Trigonal Ba2PtAl2 from first principles

The starting structure is a calculated one from the Alexandria database (agm005869545).

PBEsol: plane-wave DFT (our DFT code), gave the structure
HSE06: hybrid DFT (our DFT code), at the PBEsol geometry
PET-OMAD-S: machine-learned potential, relaxed for itself

Computing times, on virtual CPUs of a shared AMD EPYC server
Method | k-points | One run
PBEsol (our DFT code) | 10×10×10 | 45 s on 1 CPU
r2SCAN (VASP) | 10×10×10 | not given
HLE17 (VASP) | 10×10×10 | not given
HSE06 (our DFT code) | 10×10×10 | 35 s on 16 CPUs
PET-OMAD-S | n/a | under 1 s on 1 CPU
One run is the wall time to compute the 5-atom cell from scratch, at fixed geometry with those k-points, plus any analysis of its bands, orbitals and charges, which differs between methods.

HSE06 tends to make a metal's bands too wide and its moments too large, so a GGA is often nearer to measurement. The density of states is a broadened average over interpolated bands, and can be 20% or more from the value at the Fermi level itself.

The crystal is trigonal (R-3m). Its primitive cell in fractional coordinates:
a, b, c = 4.295, 4.295, 10.384 Å; α, β, γ = 101.94°, 101.94°, 60°
Al 0.3137 0.3137 0.9411
Al 0.6863 0.6863 0.0589
Ba 0.4289 0.4289 0.2868
Ba 0.5711 0.5711 0.7132
Pt 0 0 0

Method | Formation energy (eV/atom) | Volume per atom (Å³) | Density of states at E_F (states/eV per atom) | Highest phonon at Γ (cm⁻¹)
PBEsol | −0.567 | 32.22 | 1.07 | 338
HSE06 | n/a | n/a | 0.94 | n/a
PET-OMAD-S | −0.585 | 32.68 | n/a | 326

It has no band gap in PBEsol. It has none in HSE06 either.

At 0 K, PBEsol finds almost no stiffness against one strain.